Crystal record: TaSnSe2 (P-6m2)

The starting structure is a calculated one, made by putting other elements into a structure from the Materials Project or the Crystallography Open Database and relaxing it with the learned potential PET-OMat.

Method
r2SCAN: meta-GGA DFT (our DFT code), gave the structure
HSE06: hybrid DFT (our DFT code), relaxed for itself

Computing times, on virtual CPUs of a shared AMD EPYC server
Method | k-points | One run
r2SCAN (our DFT code) | 14×14×5 | 50 s on 1 CPU
r2SCAN (VASP) | 14×14×5 | not given
SCAN+rVV10 (VASP) | 14×14×5 | not given
LAK (VASP) | 14×14×5 | not given
HSE06 (our DFT code) | 11×11×4 | 47 s on 4 CPUs
HISS (our DFT code) | 11×11×4 | 51 s on 4 CPUs
One run is the wall time to compute the 4-atom cell from scratch, at fixed geometry with those k-points, plus any analysis of its bands, orbitals and charges, which differs between methods.

The plasma energy is the unscreened one, from the bands' slopes on the Fermi surface, which was sampled on a fine grid of its own, and not on the k-mesh. It is not the plasmon's energy, which is shifted by transitions between bands. Among metals that have been measured, Drude fits to optical data mostly come within 10% of such values for simple and noble metals. They are up to about 40% lower for transition metals and their compounds, and lower still for strongly correlated ones. The mean over directions is a root mean square, and can be far from the value in any one direction: here the values in the basal plane and along c differ by a factor of up to 2.1. Spin-orbit coupling can matter with Ta: in tests on metals with 5d elements, it lowered the plasma energy by 5% typically and 17% at most. The product ρλ of resistivity and mean free path follows from the Fermi surface alone, which was sampled on a fine grid of its own, and not on the k-mesh. It assumes one mean free path λ for all electrons, and gives neither ρ nor λ by itself. The smaller it is, the less resistivity a thin film's or wire's surfaces add. As a guide to real films it is rough: among metals that have been measured, fits to resistivity against thickness match it for some, and are larger for most, at times tenfold. The mean over directions is a harmonic one, and can be far from the value in any one direction: here the values in the basal plane and along c differ by a factor of up to 3.7. Spin-orbit coupling can matter with Ta: in tests on W and Pt, it raised ρλ by 10 to 25%. HSE06 tends to make a metal's bands too wide and its moments too large, so a GGA is often nearer to measurement.

Structure
The crystal is hexagonal (P-6m2). Its primitive cell in JSON:
{"lattice_angstrom": [[3.44, 0.0, 0.0], [-1.72, 2.9791, 0.0], [0.0, 0.0, 9.2257]], "species": ["Se", "Se", "Sn", "Ta"], "fractional": [[0.0, 0.0, 0.3204], [0.0, 0.0, 0.6796], [0.0, 0.0, 0.0], [0.3333, 0.6667, 0.5]]}

Properties
Property | Method and value
Formation energy (eV/atom) | r2SCAN gives −0.680, HSE06 gives −0.704
Volume per atom (Å³) | r2SCAN gives 23.64, HSE06 gives 23.32
Drude plasma energy (mean over directions), in eV | r2SCAN gives 4.11
Resistivity times mean free path, ρλ (mean over directions), in 10⁻¹⁶ Ω m² | r2SCAN gives 22.1

It has no band gap in r2SCAN. It has none in HSE06 or HISS either.

Stability
At 0 K, PBEsol in our DFT code finds no imaginary vibration in a supercell of 128 atoms, though the machine-learned potential PET-MAD-S 1.6 finds a vibration that is very soft or unstable.